Relaxed structures: IrRhNiAl3

One point defect at a time was put into IrRhNiAl3: Ni vacancy; Rh vacancy; Ir vacancy. The perfect cell has 36 atoms. Its lattice was held, and the atoms relaxed.

IrRhNiAl3 (P3m1), relaxed in SOGGA (VASP):
{"group": "P3m1", "cell": {"a": 4.167, "c": 5.112}, "sites": [["Al", "1a", 0, 0, 0.4972], ["Al", "1b", "1/3", "2/3", 0.8408], ["Al", "1c", "2/3", "1/3", 0.1624], ["Ir", "1c", "2/3", "1/3", 0.6703], ["Ni", "1a", 0, 0, 0.9956], ["Rh", "1b", "1/3", "2/3", 0.3337]]}

A neutral Ni vacancy in IrRhNiAl3 (P3m1), 36-atom cell, relaxed in r2SCAN (our DFT code):
{"group": "P31m", "cell": {"a": 7.238, "c": 10.257}, "sites": [["Al", "1a", 0, 0, 0.2369], ["Al", "1a", 0, 0, 0.7614], ["Al", "2b", "1/3", "2/3", 0.253], ["Al", "2b", "1/3", "2/3", 0.7498], ["Al", "3c", 0, 0.323, 0.9211], ["Al", "3c", 0, 0.3362, 0.4184], ["Al", "3c", 0, 0.6638, 0.5805], ["Al", "3c", 0, 0.6783, 0.0777], ["Ir", "3c", 0, 0.3281, 0.6636], ["Ir", "3c", 0, 0.3416, 0.1659], ["Ni", "1a", 0, 0, 0.5018], ["Ni", "2b", "1/3", "2/3", 0.0013], ["Ni", "2b", "1/3", "2/3", 0.5029], ["Rh", "3c", 0, 0.6582, 0.8327], ["Rh", "3c", 0, 0.6728, 0.3349]]}

A neutral Ni vacancy in IrRhNiAl3 (P3m1), 36-atom cell, relaxed in PBEsol (our DFT code):
{"group": "P31m", "cell": {"a": 7.229, "c": 10.243}, "sites": [["Al", "1a", 0, 0, 0.2366], ["Al", "1a", 0, 0, 0.7619], ["Al", "2b", "1/3", "2/3", 0.2532], ["Al", "2b", "1/3", "2/3", 0.75], ["Al", "3c", 0, 0.323, 0.9213], ["Al", "3c", 0, 0.3361, 0.4186], ["Al", "3c", 0, 0.664, 0.5801], ["Al", "3c", 0, 0.6784, 0.0772], ["Ir", "3c", 0, 0.3282, 0.664], ["Ir", "3c", 0, 0.3418, 0.1663], ["Ni", "1a", 0, 0, 0.502], ["Ni", "2b", "1/3", "2/3", 0.0015], ["Ni", "2b", "1/3", "2/3", 0.5031], ["Rh", "3c", 0, 0.6582, 0.8322], ["Rh", "3c", 0, 0.6728, 0.3344]]}

A neutral Ni vacancy in IrRhNiAl3 (P3m1), 36-atom cell, relaxed in SOGGA (VASP):
{"group": "P31m", "cell": {"a": 7.217, "c": 10.224}, "sites": [["Al", "1a", 0, 0, 0.2364], ["Al", "1a", 0, 0, 0.7624], ["Al", "2b", "1/3", "2/3", 0.2534], ["Al", "2b", "1/3", "2/3", 0.75], ["Al", "3c", 0, 0.3228, 0.9213], ["Al", "3c", 0, 0.3361, 0.4187], ["Al", "3c", 0, 0.664, 0.5799], ["Al", "3c", 0, 0.6788, 0.0771], ["Ir", "3c", 0, 0.3281, 0.6643], ["Ir", "3c", 0, 0.3421, 0.1665], ["Ni", "1a", 0, 0, 0.502], ["Ni", "2b", "1/3", "2/3", 0.0016], ["Ni", "2b", "1/3", "2/3", 0.5032], ["Rh", "3c", 0, 0.658, 0.8318], ["Rh", "3c", 0, 0.6728, 0.3339]]}

A neutral Rh vacancy in IrRhNiAl3 (P3m1), 36-atom cell, relaxed in r2SCAN (our DFT code):
{"group": "P31m", "cell": {"a": 7.238, "c": 10.257}, "sites": [["Al", "1a", 0, 0, 0.0901], ["Al", "1a", 0, 0, 0.5739], ["Al", "2b", "1/3", "2/3", 0.0797], ["Al", "2b", "1/3", "2/3", 0.5798], ["Al", "3c", 0, 0.321, 0.2544], ["Al", "3c", 0, 0.3342, 0.751], ["Al", "3c", 0, 0.6666, 0.9182], ["Al", "3c", 0, 0.6746, 0.4154], ["Ir", "3c", 0, 0.6622, 0.1645], ["Ir", "3c", 0, 0.6691, 0.6628], ["Ni", "3c", 0, 0.3294, 0.003], ["Ni", "3c", 0, 0.3391, 0.5024], ["Rh", "1a", 0, 0, 0.834], ["Rh", "2b", "1/3", "2/3", 0.3346], ["Rh", "2b", "1/3", "2/3", 0.8323]]}

A neutral Rh vacancy in IrRhNiAl3 (P3m1), 36-atom cell, relaxed in PBEsol (our DFT code):
{"group": "P31m", "cell": {"a": 7.229, "c": 10.243}, "sites": [["Al", "1a", 0, 0, 0.0902], ["Al", "1a", 0, 0, 0.5732], ["Al", "2b", "1/3", "2/3", 0.0793], ["Al", "2b", "1/3", "2/3", 0.5794], ["Al", "3c", 0, 0.3204, 0.2549], ["Al", "3c", 0, 0.3342, 0.7512], ["Al", "3c", 0, 0.6666, 0.9183], ["Al", "3c", 0, 0.6748, 0.4155], ["Ir", "3c", 0, 0.6617, 0.1646], ["Ir", "3c", 0, 0.6691, 0.6632], ["Ni", "3c", 0, 0.3292, 0.0031], ["Ni", "3c", 0, 0.3393, 0.5027], ["Rh", "1a", 0, 0, 0.8337], ["Rh", "2b", "1/3", "2/3", 0.3339], ["Rh", "2b", "1/3", "2/3", 0.832]]}

A neutral Rh vacancy in IrRhNiAl3 (P3m1), 36-atom cell, relaxed in SOGGA (VASP):
{"group": "P31m", "cell": {"a": 7.217, "c": 10.224}, "sites": [["Al", "1a", 0, 0, 0.0903], ["Al", "1a", 0, 0, 0.5728], ["Al", "2b", "1/3", "2/3", 0.079], ["Al", "2b", "1/3", "2/3", 0.5793], ["Al", "3c", 0, 0.3199, 0.255], ["Al", "3c", 0, 0.3341, 0.7514], ["Al", "3c", 0, 0.6666, 0.9182], ["Al", "3c", 0, 0.6751, 0.4155], ["Ir", "3c", 0, 0.6612, 0.1647], ["Ir", "3c", 0, 0.6691, 0.6633], ["Ni", "3c", 0, 0.3292, 0.0033], ["Ni", "3c", 0, 0.34, 0.503], ["Rh", "1a", 0, 0, 0.8334], ["Rh", "2b", "1/3", "2/3", 0.3335], ["Rh", "2b", "1/3", "2/3", 0.8316]]}

A neutral Ir vacancy in IrRhNiAl3 (P3m1), 36-atom cell, relaxed in r2SCAN (our DFT code):
{"group": "P31m", "cell": {"a": 7.238, "c": 10.257}, "sites": [["Al", "1a", 0, 0, 0.4108], ["Al", "1a", 0, 0, 0.928], ["Al", "2b", "1/3", "2/3", 0.4183], ["Al", "2b", "1/3", "2/3", 0.9192], ["Al", "3c", 0, 0.3251, 0.0831], ["Al", "3c", 0, 0.3334, 0.5807], ["Al", "3c", 0, 0.666, 0.7511], ["Al", "3c", 0, 0.6777, 0.2472], ["Ir", "1a", 0, 0, 0.6644], ["Ir", "2b", "1/3", "2/3", 0.1649], ["Ir", "2b", "1/3", "2/3", 0.6644], ["Ni", "3c", 0, 0.6602, 0.9996], ["Ni", "3c", 0, 0.6717, 0.5007], ["Rh", "3c", 0, 0.3306, 0.8358], ["Rh", "3c", 0, 0.3381, 0.3347]]}

A neutral Ir vacancy in IrRhNiAl3 (P3m1), 36-atom cell, relaxed in PBEsol (our DFT code):
{"group": "P31m", "cell": {"a": 7.229, "c": 10.243}, "sites": [["Al", "1a", 0, 0, 0.4105], ["Al", "1a", 0, 0, 0.9286], ["Al", "2b", "1/3", "2/3", 0.4185], ["Al", "2b", "1/3", "2/3", 0.9194], ["Al", "3c", 0, 0.3245, 0.083], ["Al", "3c", 0, 0.3334, 0.5805], ["Al", "3c", 0, 0.666, 0.7512], ["Al", "3c", 0, 0.6786, 0.247], ["Ir", "1a", 0, 0, 0.6647], ["Ir", "2b", "1/3", "2/3", 0.1653], ["Ir", "2b", "1/3", "2/3", 0.6648], ["Ni", "3c", 0, 0.6597, 0.9996], ["Ni", "3c", 0, 0.6718, 0.5007], ["Rh", "3c", 0, 0.3305, 0.8355], ["Rh", "3c", 0, 0.3388, 0.3344]]}

A neutral Ir vacancy in IrRhNiAl3 (P3m1), 36-atom cell, relaxed in SOGGA (VASP):
{"group": "P31m", "cell": {"a": 7.217, "c": 10.224}, "sites": [["Al", "1a", 0, 0, 0.4103], ["Al", "1a", 0, 0, 0.9287], ["Al", "2b", "1/3", "2/3", 0.4187], ["Al", "2b", "1/3", "2/3", 0.9194], ["Al", "3c", 0, 0.3239, 0.083], ["Al", "3c", 0, 0.3334, 0.5805], ["Al", "3c", 0, 0.666, 0.7512], ["Al", "3c", 0, 0.6793, 0.2469], ["Ir", "1a", 0, 0, 0.6649], ["Ir", "2b", "1/3", "2/3", 0.1656], ["Ir", "2b", "1/3", "2/3", 0.6651], ["Ni", "3c", 0, 0.6589, 0.9994], ["Ni", "3c", 0, 0.6717, 0.5007], ["Rh", "3c", 0, 0.3305, 0.8352], ["Rh", "3c", 0, 0.3395, 0.3343]]}
